Relaxed structures: AgCu2Sn

In AgCu2Sn, every Ag atom was replaced by Pd or In. Each began in the structure of AgCu2Sn, and the atoms and the lattice relaxed within its symmetry.

AgCu2Sn (P-6m2), relaxed in PBEsol (our DFT code):
{"group": "P-6m2", "cell": {"a": 4.085, "c": 4.8}, "sites": [["Ag", "1f", "2/3", "1/3", 0.5], ["Cu", "2g", 0, 0, 0.2512], ["Sn", "1c", "1/3", "2/3", 0]]}

AgCu2Sn (P-6m2), relaxed in PBE (Quantum ESPRESSO):
{"group": "P-6m2", "cell": {"a": 4.166, "c": 4.875}, "sites": [["Ag", "1f", "2/3", "1/3", 0.5], ["Cu", "2g", 0, 0, 0.2508], ["Sn", "1c", "1/3", "2/3", 0]]}

PdCu2Sn (P-6m2), unstable to distortion according to a learned potential, relaxed in PBEsol (our DFT code):
{"group": "P-6m2", "cell": {"a": 3.972, "c": 4.808}, "sites": [["Cu", "2g", 0, 0, 0.2543], ["Pd", "1f", "2/3", "1/3", 0.5], ["Sn", "1c", "1/3", "2/3", 0]]}

InCu2Sn (P-6m2), relaxed in PBE (Quantum ESPRESSO):
{"group": "P-6m2", "cell": {"a": 4.157, "c": 5.096}, "sites": [["Cu", "2g", 0, 0, 0.249], ["In", "1f", "2/3", "1/3", 0.5], ["Sn", "1c", "1/3", "2/3", 0]]}

InCu2Sn (P-6m2), held on the lattice of AgCu2Sn, relaxed in PBEsol (our DFT code):
{"group": "P-6m2", "cell": {"a": 4.084, "c": 4.801}, "sites": [["Cu", "2g", 0, 0, 0.2493], ["In", "1f", "2/3", "1/3", 0.5], ["Sn", "1c", "1/3", "2/3", 0]]}

InCu2Sn (P-6m2), held on the lattice of AgCu2Sn, relaxed in PBE (Quantum ESPRESSO):
{"group": "P-6m2", "cell": {"a": 4.165, "c": 4.876}, "sites": [["Cu", "2g", 0, 0, 0.2494], ["In", "1f", "2/3", "1/3", 0.5], ["Sn", "1c", "1/3", "2/3", 0]]}

InCu2Sn (P-6m2), held on the lattice of AgCu2Sn, relaxed in r2SCAN (our DFT code):
{"group": "P-6m2", "cell": {"a": 4.117, "c": 4.834}, "sites": [["Cu", "2g", 0, 0, 0.2491], ["In", "1f", "2/3", "1/3", 0.5], ["Sn", "1c", "1/3", "2/3", 0]]}
